Orthorhombic Sc4SeTe5 from first principles

Sc4SeTe5 was modelled from Sb4SeTe5 (Imm2; itself made from Sb2Te3 by substitution) by replacing Sb by Sc.

Structure relaxed by PBEsol in the program VASP.

Computing times, on virtual CPUs of a shared Intel Xeon server
Method | k-points | One run
PBEsol (VASP) | 7×7×7 | 4.9 min on 2 CPUs
One run is the wall time to compute the 10-atom cell from scratch, at fixed geometry with those k-points, plus any analysis of its bands, orbitals and charges, which differs between methods.

An atom moved by 1.2 Å as the cell relaxed, so its bonds may not be those that it was built with. The cell's proportions changed by 29% as it relaxed. A machine-learned potential finds that this structure, once disturbed, distorts and gains at least 179 meV per atom. The density of states is a broadened average over interpolated bands, and can be 20% or more from the value at the Fermi level itself.

Orthorhombic, Imm2 (No. 44), with a = 3.885 Å, b = 5.431 Å, c = 25.108 Å
Se 2a (0, 0, 0.6979)
Sc 2b (0, 1/2, 0.1222), 2b (1/2, 0, 0.4490), 2b (0, 1/2, 0.2739), 2b (1/2, 0, 0.1985)
Te 2a (0, 0, 0.8590), 2a (0, 0, 0.1127), 2a (0, 0, 0.2848), 2a (0, 0, 0.5368), 2b (0, 1/2, 0.4653)

Method | Formation energy (eV/atom) | Volume per atom (Å³) | Density of states at E_F (states/eV per atom)
PBEsol | −1.001 | 26.49 | 0.50

It has no band gap in PBEsol, and the states at the Fermi level are mainly Sc d and Te p. r2SCAN in the program VASP has no result, as its relaxation didn't settle in 14 steps. MN12-L in the program VASP has no result, as it failed a test of convergence.